Relaxed structures: TiMoN2

The amount of P in TiMoN2 was varied, by putting it in place of one N atom (site 4 of 4) in cells of 32 and 8 atoms. In each cell the atoms and the lattice relaxed.

P substituting for N (site 4 of 4) in TiMoN2 (P3m1), 6.25% P, spin-polarized, relaxed in PBE (VASP):
{"group": "P3m1", "cell": {"a": 5.819, "c": 11.215}, "sites": [["Mo", "1b", "1/3", "2/3", 0.2539], ["Mo", "1b", "1/3", "2/3", 0.9939], ["Mo", "3d", 0.3474, 0.1737, 0.26], ["Mo", "3d", 0.3547, 0.1774, 0.9893], ["N", "1a", 0, 0, 0.381], ["N", "1c", "2/3", "1/3", 0.6206], ["N", "1c", "2/3", "1/3", 0.858], ["N", "3d", 0.0056, 0.5028, 0.3819], ["N", "3d", 0.1669, 0.3339, 0.6222], ["N", "3d", 0.168, 0.3361, 0.8696], ["N", "3d", 0.5013, 0.0025, 0.1337], ["P", "1a", 0, 0, 0.1245], ["Ti", "1b", "1/3", "2/3", 0.5048], ["Ti", "1b", "1/3", "2/3", 0.7457], ["Ti", "3d", 0.3311, 0.1655, 0.7439], ["Ti", "3d", 0.3318, 0.1659, 0.5052]]}

P substituting for N (site 4 of 4) in TiMoN2 (P3m1), 25% P, spin-polarized, relaxed in PBE (VASP):
8
Lattice="-1.4779 2.5598 0 -1.4779 -2.5598 0 0 0 11.6639" pbc="T T T"
P -1.478 -0.853 1.504
Mo 0 0 3.228
N -1.478 -0.853 4.617
Ti 0 0 5.955
N -1.478 0.853 7.242
Ti 0 0 8.623
N -1.478 0.853 9.971
Mo 0 0 11.349
